Relaxed structures: InGa4N2As3

In InGa4N2As3, every Ga atom was replaced by B or Al. Each began in the structure of InGa4N2As3, and the atoms and the lattice relaxed within its symmetry.

InB4N2As3 (R3m), unstable to distortion according to a learned potential, relaxed in r2SCAN:
{"group": "R3m", "cell": {"a": 3.005, "c": 48.397}, "sites": [["As", "3a", 0, 0, 0.0246], ["As", "3a", 0, 0, 0.2393], ["As", "3a", 0, 0, 0.6317], ["B", "3a", 0, 0, 0.1965], ["B", "3a", 0, 0, 0.5898], ["B", "3a", 0, 0, 0.8213], ["B", "3a", 0, 0, 0.9828], ["In", "3a", 0, 0, 0.4321], ["N", "3a", 0, 0, 0.4786], ["N", "3a", 0, 0, 0.8534]]}

InB4N2As3 (R3m), unstable to distortion according to a learned potential, relaxed in PBEsol:
{"group": "R3m", "cell": {"a": 2.981, "c": 47.745}, "sites": [["As", "3a", 0, 0, 0.0269], ["As", "3a", 0, 0, 0.2392], ["As", "3a", 0, 0, 0.6328], ["B", "3a", 0, 0, 0.1957], ["B", "3a", 0, 0, 0.5905], ["B", "3a", 0, 0, 0.82], ["B", "3a", 0, 0, 0.9846], ["In", "3a", 0, 0, 0.4302], ["N", "3a", 0, 0, 0.4775], ["N", "3a", 0, 0, 0.8527]]}
